VMo2B2 (P4/mbm)

The starting structure is a calculated one from the Open Quantum Materials Database.

Our DFT code relaxed the cell in r2SCAN, with our DFT code's soft PAW datasets, plane waves to 500 eV, Gaussian smearing of 0.1 eV. A copy was also relaxed with the hybrid HSE06 (our DFT code) and PBEsol (our DFT code).

Computing times, on virtual CPUs of a shared AMD EPYC server
Method | k-points | One run
r2SCAN (our DFT code) | 5×5×9 | 21 s on 1 CPU
PBEsol (our DFT code) | 5×5×9 | 18 s on 1 CPU
r2SCAN-L (VASP) | 5×5×9 | not given
SCAN (VASP) | 5×5×9 | not given
HSE06 (our DFT code) | 5×5×9 | 34 s on 4 CPUs
HISS+SOC (our DFT code) | 5×5×9 | 2.2 min on 12 CPUs
One run is the wall time to compute the 10-atom cell from scratch, at fixed geometry with those k-points, plus any analysis of its bands, orbitals and charges, which differs between methods.

The resistivity is only the part that phonons cause in a perfect, ordered crystal, by the Boltzmann equation with harmonic phonons and no thermal expansion. In tests, half of 74 compounds measured 1.1 to 2 times r2SCAN's value, or 1.2 to 2.1 times PBEsol's, in part from their defects. A quarter measured more, carbides often several times as much, and a few about a third less than was computed. The mean over directions is the inverse of the mean conductivity, and is near a polycrystal's value. HSE06 tends to make a metal's bands too wide and its moments too large, so a GGA is often nearer to measurement.

The crystal is tetragonal (P4/mbm). Its primitive cell in fractional coordinates:
a, b, c = 5.879, 5.879, 3.12 Å; α, β, γ = 90°, 90°, 90°
B 0.387 0.887 0
B 0.613 0.113 0
B 0.113 0.387 0
B 0.887 0.613 0
V 0 0 0
V 0.5 0.5 0
Mo 0.1783 0.6783 0.5
Mo 0.8217 0.3217 0.5
Mo 0.3217 0.1783 0.5
Mo 0.6783 0.8217 0.5

At 0 K, r2SCAN finds no imaginary vibration in a supercell of 160 atoms.

Property | r2SCAN | HSE06 | PBEsol
Formation energy (eV/atom) | −0.620 | −0.672 | −0.627
Volume per atom (Å³) | 10.78 | 10.63 | 10.62
Resistivity from phonons at 300 K (mean over directions), in μΩ cm | 24.1 | n/a | 23.2
Bulk modulus (GPa) | n/a | n/a | 311

It has no band gap in r2SCAN, and the states at the Fermi level are mainly V d and Mo d. It has none in HSE06 or HISS+SOC either.